Relaxed structures: MgLaPt4Al2

In MgLaPt4Al2, one Al atom in 8 was replaced by Si, Ga or Cd. All runs used one cell of 32 atoms, in which the atoms and the lattice relaxed.

MgLaPt4Al2 (R-3m), relaxed in HSE06:
{"group": "R-3m", "cell": {"a": 4.29, "c": 26.849}, "sites": [["Al", "6c", 0, 0, 0.236], ["La", "3a", 0, 0, 0], ["Mg", "3b", 0, 0, 0.5], ["Pt", "6c", 0, 0, 0.1332], ["Pt", "6c", 0, 0, 0.4048]]}

Si substituting for Al in MgLaPt4Al2 (R-3m), 1 in 8, relaxed in r2SCAN:
{"group": "R3m", "cell": {"a": 8.563, "c": 26.933}, "sites": [["Al", "3a", 0, 0, 0.7644], ["Al", "9b", 0.0013, 0.5007, 0.2357], ["Al", "9b", 0.0014, 0.5007, 0.7644], ["La", "3a", 0, 0, 0.9996], ["La", "9b", 0.0002, 0.5001, 0.0002], ["Mg", "3a", 0, 0, 0.5005], ["Mg", "9b", 0.0041, 0.5021, 0.4993], ["Pt", "3a", 0, 0, 0.1362], ["Pt", "3a", 0, 0, 0.4047], ["Pt", "3a", 0, 0, 0.5957], ["Pt", "3a", 0, 0, 0.8697], ["Pt", "9b", 0.0005, 0.5002, 0.1335], ["Pt", "9b", 0.0028, 0.5014, 0.8664], ["Pt", "9b", 0.1671, 0.3342, 0.7374], ["Pt", "9b", 0.1711, 0.3421, 0.9277], ["Si", "3a", 0, 0, 0.2359]]}

Si substituting for Al in MgLaPt4Al2 (R-3m), 1 in 8, relaxed in PBEsol:
{"group": "R3m", "cell": {"a": 8.541, "c": 26.57}, "sites": [["Al", "3a", 0, 0, 0.7367], ["Al", "9b", 0.1673, 0.3346, 0.5966], ["Al", "9b", 0.1674, 0.3348, 0.0698], ["La", "3a", 0, 0, 0.5005], ["La", "9b", 0.167, 0.334, 0.8332], ["Mg", "3a", 0, 0, 0.9994], ["Mg", "9b", 0.1688, 0.3377, 0.334], ["Pt", "3a", 0, 0, 0.0962], ["Pt", "3a", 0, 0, 0.3646], ["Pt", "3a", 0, 0, 0.6295], ["Pt", "3a", 0, 0, 0.9032], ["Pt", "9b", 0.0009, 0.5004, 0.0969], ["Pt", "9b", 0.0086, 0.5043, 0.9046], ["Pt", "9b", 0.167, 0.334, 0.7007], ["Pt", "9b", 0.1682, 0.3364, 0.9662], ["Si", "3a", 0, 0, 0.2636]]}

Si substituting for Al in MgLaPt4Al2 (R-3m), 1 in 8, relaxed in HSE06:
{"group": "R3m", "cell": {"a": 8.56, "c": 26.877}, "sites": [["Al", "3a", 0, 0, 0.7365], ["Al", "9b", 0.1673, 0.3346, 0.597], ["Al", "9b", 0.1673, 0.3347, 0.0695], ["La", "3a", 0, 0, 0.5005], ["La", "9b", 0.1667, 0.3335, 0.8332], ["Mg", "3a", 0, 0, 0.9996], ["Mg", "9b", 0.1687, 0.3374, 0.334], ["Pt", "3a", 0, 0, 0.095], ["Pt", "3a", 0, 0, 0.3637], ["Pt", "3a", 0, 0, 0.6301], ["Pt", "3a", 0, 0, 0.9047], ["Pt", "9b", 0.0009, 0.5005, 0.0956], ["Pt", "9b", 0.0094, 0.5047, 0.906], ["Pt", "9b", 0.1668, 0.3336, 0.6998], ["Pt", "9b", 0.168, 0.336, 0.9671], ["Si", "3a", 0, 0, 0.2636]]}

Ga substituting for Al in MgLaPt4Al2 (R-3m), 1 in 8, relaxed in r2SCAN:
{"group": "R3m", "cell": {"a": 8.585, "c": 26.89}, "sites": [["Al", "3a", 0, 0, 0.2647], ["Al", "9b", 0.0004, 0.5002, 0.7352], ["Al", "9b", 0.1668, 0.3336, 0.5979], ["Ga", "3a", 0, 0, 0.7385], ["La", "3a", 0, 0, 0.4999], ["La", "9b", 0.1671, 0.3341, 0.8334], ["Mg", "3a", 0, 0, 0], ["Mg", "9b", 0.1671, 0.3342, 0.3333], ["Pt", "3a", 0, 0, 0.0957], ["Pt", "3a", 0, 0, 0.3669], ["Pt", "3a", 0, 0, 0.6322], ["Pt", "3a", 0, 0, 0.9044], ["Pt", "9b", 0.0005, 0.5002, 0.9044], ["Pt", "9b", 0.0025, 0.5012, 0.0954], ["Pt", "9b", 0.1668, 0.3337, 0.9665], ["Pt", "9b", 0.1671, 0.3343, 0.6998]]}

Ga substituting for Al in MgLaPt4Al2 (R-3m), 1 in 8, relaxed in PBEsol:
{"group": "R3m", "cell": {"a": 8.562, "c": 26.537}, "sites": [["Al", "3a", 0, 0, 0.7637], ["Al", "9b", 0.0004, 0.5002, 0.2362], ["Al", "9b", 0.1668, 0.3337, 0.0969], ["Ga", "3a", 0, 0, 0.2392], ["La", "3a", 0, 0, 0.9999], ["La", "9b", 0.167, 0.3339, 0.3334], ["Mg", "3a", 0, 0, 0.5], ["Mg", "9b", 0.1672, 0.3343, 0.8333], ["Pt", "3a", 0, 0, 0.1313], ["Pt", "3a", 0, 0, 0.4034], ["Pt", "3a", 0, 0, 0.5966], ["Pt", "3a", 0, 0, 0.8676], ["Pt", "9b", 0.0005, 0.5002, 0.4035], ["Pt", "9b", 0.0024, 0.5012, 0.5964], ["Pt", "9b", 0.1668, 0.3336, 0.4657], ["Pt", "9b", 0.167, 0.3341, 0.2007]]}

Ga substituting for Al in MgLaPt4Al2 (R-3m), 1 in 8, relaxed in HSE06:
{"group": "R3m", "cell": {"a": 8.586, "c": 26.829}, "sites": [["Al", "3a", 0, 0, 0.7359], ["Al", "9b", 0.0004, 0.5002, 0.7361], ["Al", "9b", 0.1669, 0.3337, 0.5975], ["Ga", "3a", 0, 0, 0.2613], ["La", "3a", 0, 0, 0.5001], ["La", "9b", 0.0009, 0.5004, 0.4999], ["Mg", "3a", 0, 0, 0], ["Mg", "9b", 0.001, 0.5005, 0], ["Pt", "3a", 0, 0, 0.0953], ["Pt", "3a", 0, 0, 0.3679], ["Pt", "3a", 0, 0, 0.6331], ["Pt", "3a", 0, 0, 0.9047], ["Pt", "9b", 0.0004, 0.5002, 0.3668], ["Pt", "9b", 0.0012, 0.5006, 0.6335], ["Pt", "9b", 0.1669, 0.3338, 0.4285], ["Pt", "9b", 0.168, 0.336, 0.2382]]}

Cd substituting for Al in MgLaPt4Al2 (R-3m), 1 in 8, relaxed in r2SCAN:
{"group": "R3m", "cell": {"a": 8.641, "c": 26.828}, "sites": [["Al", "3a", 0, 0, 0.7351], ["Al", "9b", 0.0023, 0.5011, 0.7354], ["Al", "9b", 0.1669, 0.3338, 0.5989], ["Cd", "3a", 0, 0, 0.2585], ["La", "3a", 0, 0, 0.4987], ["La", "9b", 0.004, 0.502, 0.4998], ["Mg", "3a", 0, 0, 0.0016], ["Mg", "9b", 0.0058, 0.5029, 0.9988], ["Pt", "3a", 0, 0, 0.0966], ["Pt", "3a", 0, 0, 0.3715], ["Pt", "3a", 0, 0, 0.6358], ["Pt", "3a", 0, 0, 0.9047], ["Pt", "9b", 0.0017, 0.5009, 0.3679], ["Pt", "9b", 0.0094, 0.5047, 0.6342], ["Pt", "9b", 0.1676, 0.3353, 0.4281], ["Pt", "9b", 0.1763, 0.3527, 0.2362]]}

Cd substituting for Al in MgLaPt4Al2 (R-3m), 1 in 8, relaxed in PBEsol:
{"group": "R3m", "cell": {"a": 8.616, "c": 26.462}, "sites": [["Al", "3a", 0, 0, 0.764], ["Al", "9b", 0.0003, 0.5002, 0.2354], ["Al", "9b", 0.1679, 0.3357, 0.097], ["Cd", "3a", 0, 0, 0.242], ["La", "3a", 0, 0, 0.0014], ["La", "9b", 0.1686, 0.3373, 0.3334], ["Mg", "3a", 0, 0, 0.4984], ["Mg", "9b", 0.1698, 0.3396, 0.8346], ["Pt", "3a", 0, 0, 0.1277], ["Pt", "3a", 0, 0, 0.4024], ["Pt", "3a", 0, 0, 0.5962], ["Pt", "3a", 0, 0, 0.8651], ["Pt", "9b", 0.0019, 0.501, 0.4042], ["Pt", "9b", 0.0185, 0.5092, 0.5981], ["Pt", "9b", 0.1676, 0.3351, 0.4648], ["Pt", "9b", 0.1712, 0.3425, 0.2001]]}

Cd substituting for Al in MgLaPt4Al2 (R-3m), 1 in 8, relaxed in HSE06:
{"group": "R3m", "cell": {"a": 8.646, "c": 26.756}, "sites": [["Al", "3a", 0, 0, 0.7645], ["Al", "9b", 0.0007, 0.5003, 0.2349], ["Al", "9b", 0.1678, 0.3356, 0.0974], ["Cd", "3a", 0, 0, 0.2417], ["La", "3a", 0, 0, 0.0015], ["La", "9b", 0.1688, 0.3376, 0.3336], ["Mg", "3a", 0, 0, 0.4985], ["Mg", "9b", 0.1697, 0.3394, 0.8346], ["Pt", "3a", 0, 0, 0.1284], ["Pt", "3a", 0, 0, 0.4038], ["Pt", "3a", 0, 0, 0.595], ["Pt", "3a", 0, 0, 0.8641], ["Pt", "9b", 0.0019, 0.501, 0.4056], ["Pt", "9b", 0.0198, 0.5099, 0.5969], ["Pt", "9b", 0.1675, 0.335, 0.4654], ["Pt", "9b", 0.1715, 0.3431, 0.1991]]}
